Relaxed structures: SnGeSiO6

In SnGeSiO6, every Ge atom was replaced by C, Hf or Pb. Each began in the structure of SnGeSiO6, and the atoms and the lattice relaxed within its symmetry.

SnCSiO6 (P2), unstable to distortion according to a learned potential, relaxed in LDA (GPAW):
{"group": "P2", "cell": {"a": 4.685, "b": 5.396, "c": 4.937, "beta": 116.04}, "sites": [["C", "1d", 0.5, 0.6686, 0.5], ["O", "2e", 0.1299, 0.1728, 0.7986], ["O", "2e", 0.3002, 0.5258, 0.5684], ["O", "2e", 0.3241, 0.8118, 0.2507], ["Si", "1b", 0, 0.3425, 0.5], ["Sn", "1c", 0.5, 0.968, 0]]}

SnHfSiO6 (P2), unstable to distortion according to a learned potential, relaxed in LDA (GPAW):
{"group": "P2", "cell": {"a": 5.547, "b": 6.273, "c": 5.673, "beta": 116.88}, "sites": [["Hf", "1c", 0.5, 0.6577, 0], ["O", "2e", 0.1945, 0.8372, 0.8025], ["O", "2e", 0.2325, 0.1834, 0.4147], ["O", "2e", 0.4465, 0.4797, 0.2475], ["Si", "1d", 0.5, 0.3301, 0.5], ["Sn", "1b", 0, 0.0115, 0.5]]}

SnHfSiO6 (P2), held on the lattice of SnGeSiO6, relaxed in LDA (GPAW):
{"group": "P2", "cell": {"a": 5.341, "b": 5.97, "c": 5.448, "beta": 118.54}, "sites": [["Hf", "1b", 0, 0.3218, 0.5], ["O", "2e", 0.1672, 0.1453, 0.8278], ["O", "2e", 0.265, 0.5301, 0.5077], ["O", "2e", 0.3522, 0.8358, 0.2204], ["Si", "1d", 0.5, 0.6873, 0.5], ["Sn", "1c", 0.5, 0.9685, 0]]}
